Trigonal Re2WO9 from first principles

This crystal was derived from ReO3 (Pm-3m) by replacing 33.3% of the Re by W in an ordered pattern.

How was it computed?
We optimised the atoms and lattice with plane-wave LDA in VASP, keeping the symmetry. For comparison we relaxed it with the machine-learned potential MACE-MPA-0 and r2SCAN (VASP).

Computing times, on virtual CPUs of a shared server
Method | k-points | One run
LDA (VASP) | 7×7×5 | 3.8 min on 1 CPU
r2SCAN (VASP) | 7×7×5 | 2.9 min on 6 CPUs
MACE-MPA-0 | n/a | under 1 s on 1 CPU
One run is the wall time to compute the 12-atom cell from scratch, at fixed geometry with those k-points, plus any analysis of its bands, orbitals and charges, which differs between methods.

The density of states is a broadened average over interpolated bands, and can be 20% or more from the value at the Fermi level itself.

Where are the atoms?
The crystal is trigonal (P-3m1). Its primitive cell in extended XYZ format, in Å:
12
Lattice="3.7615 0 3.7615 0 3.7615 3.7615 -3.766 -3.766 3.766" pbc="T T T"
O 0.001 -1.87 7.522
O -0.005 1.866 3.767
O -0.002 -1.883 3.764
O -1.87 0.001 7.522
O 1.866 -0.005 3.767
O -1.883 -0.002 3.764
O -0.005 -0.005 1.896
O -0.002 -0.002 5.644
O 0.001 0.001 9.393
W 0 0 0
Re -0.005 -0.005 3.766
Re 0.001 0.001 7.522

What is known of its stability?
At 0 K, MACE-MPA-0 finds no imaginary vibration in a supercell of 48 atoms. Its LDA energy of mixing from ReO3 and WO3 in the Pm-3m structure is −4 meV/atom.

What does the calculation predict?
Property | Method and value
Formation energy (eV/atom) | LDA gives −2.127, r2SCAN gives −1.856
Volume per atom (Å³) | LDA gives 13.32, MACE-MPA-0 gives 13.86, r2SCAN gives 13.45
Bulk modulus (GPa) | MACE-MPA-0 gives 215
Density of states within 0.4 eV of E_F (states/eV per atom) | LDA gives 0.18, r2SCAN gives 0.19

It has no band gap in LDA, and the states at the Fermi level are mainly Re d and O p. In GPAW, LDA gives a volume per atom of 12.88 Å³.